Computed properties of NbWMoNi (F-43m)

NbWMoNi was derived from TiWMoNi (F-43m; itself made from Ti2MoAl by substitution) by replacing Ti by Nb.

Method
We optimised the atoms and lattice with plane-wave PBE in GPAW, keeping the symmetry. We then ran LAK (VASP) on the result. For comparison we relaxed it with the machine-learned potential MACE-MPA-0.

Computing times, on virtual CPUs of a shared server
Method | k-points | One run
PBE (GPAW) | 10×10×10 | 3.8 min on 2 CPUs
LAK (VASP) | 10×10×10 | not given
MACE-MPA-0 | n/a | under 1 s on 1 CPU
One run is the wall time to compute the 4-atom cell from scratch, at fixed geometry with those k-points, plus any analysis of its bands, orbitals and charges, which differs between methods.

The density of states is a broadened average over interpolated bands, and can be 20% or more from the value at the Fermi level itself. The properties listed below are for a state with no moment on Ni. The Fermi velocity is from interpolated bands, which at times puts it 10 to 20% too low.

Structure
data_NbWMoNi
_symmetry_space_group_name_H-M 'F-43m'
_symmetry_Int_Tables_number 216
_cell_length_a 6.253
_cell_length_b 6.253
_cell_length_c 6.253
_cell_angle_alpha 90
_cell_angle_beta 90
_cell_angle_gamma 90
loop_
_atom_site_label
_atom_site_fract_x
_atom_site_fract_y
_atom_site_fract_z
Nb1 0.25 0.25 0.25
Ni1 0 0 0.5
Mo1 0 0 0
W1 0.25 0.25 0.75

Properties
Property | PBE | MACE-MPA-0 | LAK
Formation energy (eV/atom) | 0.101 | 0.088 | n/a
Volume per atom (Å³) | 15.28 | 15.19 | n/a
Bulk modulus (GPa) | n/a | 233 | n/a
Density of states at E_F (states/eV per atom) | 1.23 | n/a | 1.09
Mean Fermi velocity (10⁵ m/s) | 2.6 | n/a | 2.9

It has no band gap in PBE.

Stability
At 0 K, MACE-MPA-0 finds no imaginary vibration in a supercell of 32 atoms. In PBE it is unstable against its elements.